Crystal record: Zr2TiRh3 (Immm)

The starting structure is a calculated one from the Alexandria database (agm005794393).

How was it computed?
VASP relaxed the cell in r2SCAN, with PBE PAW potentials (Ti_sv, Zr_sv, Rh_pv), a 450 eV cutoff, Gaussian smearing of 0.1 eV. A copy was also relaxed with PBEsol (GPAW) and the machine-learned potential PET-OMat-S.

Computing times, on virtual CPUs of a shared Intel Xeon server
Method | k-points | One run
r2SCAN (VASP) | 12×12×12 | not given
r2SCAN (GPAW) | 12×12×12 | 36 min on 8 CPUs
PBEsol (GPAW) | 12×12×12 | 9.4 min on 8 CPUs
TM (VASP) | 12×12×12 | not given
PET-OMat-S | n/a | under 1 s on 1 CPU
One run is the wall time to compute the 6-atom cell from scratch, at fixed geometry with those k-points, plus any analysis of its bands, orbitals and charges, which differs between methods.

The density of states is a broadened average over interpolated bands, and can be 20% or more from the value at the Fermi level itself.

Where are the atoms?
data_Zr2TiRh3
_symmetry_space_group_name_H-M 'Immm'
_symmetry_Int_Tables_number 71
_cell_length_a 3.185
_cell_length_b 4.343
_cell_length_c 14.751
_cell_angle_alpha 90
_cell_angle_beta 90
_cell_angle_gamma 90
loop_
_atom_site_label
_atom_site_fract_x
_atom_site_fract_y
_atom_site_fract_z
Ti1 0.5 0 0
Zr1 0 0 0.3271
Rh1 0 0.5 0
Rh2 0 0 0.1387

What does the calculation predict?
Method | Formation energy (eV/atom) | Volume per atom (Å³) | Bulk modulus (GPa) | Density of states at E_F (states/eV per atom)
r2SCAN | −0.894 | 17.00 | n/a | 0.44
PBEsol | −0.818 | 16.66 | n/a | 0.50
PET-OMat-S | −0.809 | 17.29 | 165 | n/a

It has no band gap in r2SCAN.

What is known of its stability?
At 0 K, PET-OMat-S finds no imaginary vibration in a supercell of 48 atoms.